Relaxed structures: TaTi3Si4

In TaTi3Si4, one Ta atom in 4 was replaced by Nb, Sn or W. All runs used one cell of 32 atoms, in which the atoms and the lattice relaxed.

Nb substituting for Ta in TaTi3Si4 (Pmmm), 1 in 4, relaxed in PBEsol (VASP):
{"group": "Fmmm", "cell": {"a": 8.597, "b": 14.258, "c": 15.108}, "sites": [["Nb", "4b", 0, 0, 0.5], ["Si", "16j", 0.25, 0.25, 0.1255], ["Si", "16m", 0, 0.125, 0.1275], ["Si", "16m", 0, 0.1251, 0.3725], ["Si", "16n", 0.2498, 0, 0.1257], ["Ta", "4a", 0, 0, 0], ["Ta", "8h", 0, 0.2498, 0.5], ["Ti", "8c", 0, 0.25, 0.25], ["Ti", "8i", 0, 0, 0.2501], ["Ti", "16k", 0.25, 0.1251, 0.25], ["Ti", "16o", 0.2498, 0.125, 0]]}

Sn substituting for Ta in TaTi3Si4 (Pmmm), 1 in 4, relaxed in PBEsol (VASP):
{"group": "Fmmm", "cell": {"a": 8.66, "b": 14.497, "c": 15.049}, "sites": [["Si", "16j", 0.25, 0.25, 0.1244], ["Si", "16m", 0, 0.1229, 0.1306], ["Si", "16m", 0, 0.1331, 0.3722], ["Si", "16n", 0.2215, 0, 0.1296], ["Sn", "4b", 0, 0, 0.5], ["Ta", "4a", 0, 0, 0], ["Ta", "8h", 0, 0.2404, 0], ["Ti", "8c", 0, 0.25, 0.25], ["Ti", "8i", 0, 0, 0.2561], ["Ti", "16k", 0.25, 0.1252, 0.25], ["Ti", "16o", 0.2424, 0.1244, 0.5]]}

W substituting for Ta in TaTi3Si4 (Pmmm), 1 in 4, relaxed in PBEsol (VASP):
{"group": "Fmmm", "cell": {"a": 8.639, "b": 14.166, "c": 15.069}, "sites": [["Si", "16j", 0.25, 0.25, 0.1249], ["Si", "16m", 0, 0.1227, 0.3729], ["Si", "16m", 0, 0.1256, 0.127], ["Si", "16n", 0.2468, 0, 0.3746], ["Ta", "4a", 0, 0, 0], ["Ta", "8h", 0, 0.2493, 0.5], ["Ti", "8c", 0, 0.25, 0.25], ["Ti", "8i", 0, 0, 0.2475], ["Ti", "16k", 0.25, 0.1249, 0.25], ["Ti", "16o", 0.2486, 0.124, 0.5], ["W", "4b", 0, 0, 0.5]]}
